Trigonal Mn6InGaC2 from first principles

Mn6InGaC2 was built from Mn3InC (Pm-3m) by making a 2 + 2 superlattice of In and Ga (111) planes.

We optimised the atoms and lattice with plane-wave PBEsol in VASP, keeping the symmetry. For comparison we relaxed it with the machine-learned potential PET-OMat-S.

Computing times, on virtual CPUs of a shared Intel Xeon server
Method | k-points | One run
PBEsol (VASP) | 7×7×7 | 4.9 min on 16 CPUs
PET-OMat-S | n/a | under 1 s on 1 CPU
One run is the wall time to compute the 20-atom cell from scratch, at fixed geometry with those k-points, plus any analysis of its bands, orbitals and charges, which differs between methods.

The formation energy's elemental references include diamond-cubic C and antiferromagnetic fcc Mn. The density of states is a broadened average over interpolated bands, and can be 20% or more from the value at the Fermi level itself. The spins were started parallel, and another order may lie lower.

{"space_group": "R-3m (No. 166, hexagonal axes)", "abc_angstrom": [5.397, 5.397, 26.357], "angles": [90, 90, 120], "sites": [["C", "6c", 0, 0, 0.2497], ["C", "3b", 0, 0, 0.5], ["C", "3a", 0, 0, 0], ["Mn", "18h", 0.5028, 0.0056, 0.1268], ["Mn", "18h", 0.3271, 0.1635, 0.0438], ["Ga", "6c", 0, 0, 0.1253], ["In", "6c", 0, 0, 0.3749]]}

At 0 K, PET-OMat-S finds no imaginary vibration in a supercell of 80 atoms.

Property | PBEsol | PET-OMat-S
Formation energy (eV/atom) | −0.115 | −0.114
Spin moment per atom (μB) | 0.83 | n/a
Volume per atom (Å³) | 11.08 | 11.54
Bulk modulus (GPa) | n/a | 130
Density of states within 0.4 eV of E_F (states/eV per atom) | 0.92 | n/a

It has no band gap in PBEsol, and the states at the Fermi level are mainly Mn d.